Relaxed structures: PbHgS2

In PbHgS2, a fraction x of the S atoms was replaced by Se. Every composition used one cell of 16 atoms with 8 of these sites, and the atoms and the lattice relaxed.

PbHgS2 (P3m1), relaxed in HSE06 (VASP):
{"group": "P3m1", "cell": {"a": 4.182, "c": 7.104}, "sites": [["Hg", "1a", 0, 0, 0.96], ["Pb", "1b", "1/3", "2/3", 0.5121], ["S", "1a", 0, 0, 0.3166], ["S", "1c", "2/3", "1/3", 0.8202]]}

Pb2Hg2SeS3 (P3m1), relaxed in HSE06 (VASP):
{"group": "P3m1", "cell": {"a": 8.443, "c": 7.178}, "sites": [["Hg", "1b", "1/3", "2/3", 0.9376], ["Hg", "3d", 0.3426, 0.1713, 0.9669], ["Pb", "1c", "2/3", "1/3", 0.516], ["Pb", "3d", 0.1641, 0.3282, 0.5111], ["S", "3d", 0.3343, 0.1672, 0.3201], ["S", "3d", 0.502, 0.004, 0.8189], ["Se", "1a", 0, 0, 0.8246], ["Se", "1b", "1/3", "2/3", 0.3067]]}

Pb2Hg2SeS3 (P3m1), relaxed in PBEsol (VASP):
{"group": "P3m1", "cell": {"a": 8.366, "c": 7.075}, "sites": [["Hg", "1c", "2/3", "1/3", 0.9352], ["Hg", "3d", 0.1615, 0.3231, 0.9675], ["Pb", "1a", 0, 0, 0.5209], ["Pb", "3d", 0.0043, 0.5021, 0.5167], ["S", "3d", 0.1662, 0.3325, 0.3213], ["S", "3d", 0.3289, 0.1645, 0.8121], ["Se", "1b", "1/3", "2/3", 0.8204], ["Se", "1c", "2/3", "1/3", 0.3061]]}

Pb2Hg2SeS3 (P3m1), relaxed in r2SCAN (VASP):
{"group": "P3m1", "cell": {"a": 8.445, "c": 7.181}, "sites": [["Hg", "1b", "1/3", "2/3", 0.9365], ["Hg", "3d", 0.3431, 0.1716, 0.968], ["Pb", "1c", "2/3", "1/3", 0.5178], ["Pb", "3d", 0.1644, 0.3288, 0.5128], ["S", "3d", 0.3343, 0.1671, 0.3206], ["S", "3d", 0.5022, 0.0043, 0.8159], ["Se", "1a", 0, 0, 0.8236], ["Se", "1b", "1/3", "2/3", 0.3057]]}

PbHgSeS (Pm), relaxed in HSE06 (VASP):
{"group": "Pm", "cell": {"a": 7.245, "b": 4.26, "c": 7.387, "beta": 90.01}, "sites": [["Hg", "1a", 0.9735, 0, 0.9913], ["Hg", "1b", 0.9447, 0.5, 0.5104], ["Pb", "1a", 0.5108, 0, 0.3265], ["Pb", "1b", 0.5149, 0.5, 0.8374], ["S", "1a", 0.3235, 0, 0.9982], ["S", "1a", 0.8173, 0, 0.6721], ["Se", "1b", 0.3107, 0.5, 0.5002], ["Se", "1b", 0.8224, 0.5, 0.1639]]}

PbHgSeS (Pm), relaxed in PBEsol (VASP):
{"group": "Pm", "cell": {"a": 7.139, "b": 4.222, "c": 7.322, "beta": 90.09}, "sites": [["Hg", "1a", 0.9428, 0, 0.5115], ["Hg", "1b", 0.9749, 0.5, 0.9907], ["Pb", "1a", 0.52, 0, 0.8364], ["Pb", "1b", 0.5167, 0.5, 0.3274], ["S", "1b", 0.3254, 0.5, 0.9982], ["S", "1b", 0.8097, 0.5, 0.6727], ["Se", "1a", 0.3106, 0, 0.4997], ["Se", "1a", 0.8177, 0, 0.1635]]}

PbHgSeS (Pm), relaxed in r2SCAN (VASP):
{"group": "Pm", "cell": {"a": 7.247, "b": 4.262, "c": 7.389, "beta": 90.03}, "sites": [["Hg", "1a", 0.9752, 0, 0.9908], ["Hg", "1b", 0.9439, 0.5, 0.5106], ["Pb", "1a", 0.5123, 0, 0.3274], ["Pb", "1b", 0.5166, 0.5, 0.8369], ["S", "1a", 0.3245, 0, 0.9983], ["S", "1a", 0.814, 0, 0.6723], ["Se", "1b", 0.31, 0.5, 0.5002], ["Se", "1b", 0.8212, 0.5, 0.1634]]}

Pb4Hg4Se7S (P3m1), relaxed in PBEsol (VASP):
{"group": "P3m1", "cell": {"a": 8.559, "c": 7.247}, "sites": [["Hg", "1b", "1/3", "2/3", 0.9605], ["Hg", "3d", 0.3225, 0.1613, 0.9542], ["Pb", "1c", "2/3", "1/3", 0.5172], ["Pb", "3d", 0.1658, 0.3316, 0.5235], ["S", "1a", 0, 0, 0.8131], ["Se", "1b", "1/3", "2/3", 0.323], ["Se", "3d", 0.3315, 0.1658, 0.3167], ["Se", "3d", 0.5005, 0.0009, 0.8129]]}

Pb4Hg4Se7S (P3m1), relaxed in r2SCAN (VASP):
{"group": "P3m1", "cell": {"a": 8.64, "c": 7.358}, "sites": [["Hg", "1b", "1/3", "2/3", 0.9605], ["Hg", "3d", 0.3229, 0.1614, 0.9552], ["Pb", "1c", "2/3", "1/3", 0.513], ["Pb", "3d", 0.166, 0.3321, 0.5192], ["S", "1a", 0, 0, 0.8181], ["Se", "1b", "1/3", "2/3", 0.3216], ["Se", "3d", 0.3315, 0.1658, 0.316], ["Se", "3d", 0.5005, 0.0009, 0.8171]]}

PbHgSe2 (P3m1), relaxed in HSE06 (VASP):
{"group": "P3m1", "cell": {"a": 4.345, "c": 7.37}, "sites": [["Hg", "1c", "2/3", "1/3", 0.0416], ["Pb", "1b", "1/3", "2/3", 0.4855], ["Se", "1a", 0, 0, 0.1822], ["Se", "1c", "2/3", "1/3", 0.6818]]}

PbHgSe2 (P3m1), relaxed in PBEsol (VASP):
{"group": "P3m1", "cell": {"a": 4.308, "c": 7.261}, "sites": [["Hg", "1a", 0, 0, 0.0421], ["Pb", "1c", "2/3", "1/3", 0.4798], ["Se", "1a", 0, 0, 0.6806], ["Se", "1b", "1/3", "2/3", 0.1886]]}
